Relaxed structures: LiHS

In LiHS, one S atom in 8 (site 1 of 2) was replaced by P, Cl or Sb. All runs used one cell of 24 atoms, in which the atoms and the lattice relaxed.

LiHS (Pmc21), relaxed in vdW-DF (SIESTA):
{"group": "Pmc2_1", "cell": {"a": 6.338, "b": 4.013, "c": 8.025}, "sites": [["H", "2a", 0, 0.0005, 0.0663], ["H", "2b", 0.5, 0.1245, 0.4984], ["Li", "4c", 0.2501, 0.4967, 0.7522], ["S", "2a", 0, 0.0038, 0.2377], ["S", "2b", 0.5, 0.4671, 0.5005]]}

P substituting for S (site 1 of 2) in LiHS (Pmc21), 1 in 8, spin-polarized, relaxed in vdW-DF (SIESTA):
24
Lattice="-6.2466 4.1243 -0.0636 6.2466 4.1243 -0.0636 0 4.2501 -8.0944" pbc="T T T"
Li -1.554 10.417 -6.21
Li 1.554 10.417 -6.21
Li -1.539 6.276 -6.142
Li 1.539 6.276 -6.142
S 0 8.354 -6.07
S 0 4.22 -5.936
H 0 8.392 -4.692
H 0 4.237 -4.561
S -3.108 6.391 -4.116
S 3.108 6.391 -4.116
H -3.077 7.766 -4.075
H 3.077 7.766 -4.075
Li -1.534 2.172 -2.083
Li 1.534 2.172 -2.083
Li -1.534 6.082 -2.135
Li 1.534 6.082 -2.135
S 0 4.124 -1.952
P 0 8.249 -2.024
H 0 4.169 -0.578
H 0 8.336 -0.577
H -3.152 4.649 -0.123
H 3.152 4.649 -0.123
S -3.142 6.025 -0.126
S 3.142 6.025 -0.126

Sb substituting for S (site 1 of 2) in LiHS (Pmc21), 1 in 8, spin-polarized, relaxed in vdW-DF (SIESTA):
24
Lattice="-6.3021 4.2536 -0.06 6.3021 4.2536 -0.06 0 4.3767 -8.165" pbc="T T T"
Li -4.752 6.515 -6.212
Li -1.537 6.468 -6.199
Li 1.537 6.468 -6.199
Li 4.752 6.515 -6.212
S 0 8.625 -6.181
S 0 4.363 -5.918
H 0 8.698 -4.803
H 0 4.377 -4.54
S -3.144 6.57 -4.177
S 3.144 6.57 -4.177
H -3.021 7.941 -4.145
H 3.021 7.941 -4.145
Li -1.612 6.096 -2.176
Li 1.612 6.096 -2.176
Li -1.606 2.362 -2.106
Li 1.606 2.362 -2.106
Sb 0 8.474 -2.088
S 0 4.228 -1.953
H 0 4.297 -0.58
H 0 8.617 -0.354
H -3.25 4.856 -0.077
H 3.25 4.856 -0.077
S -3.162 6.23 -0.121
S 3.162 6.23 -0.121
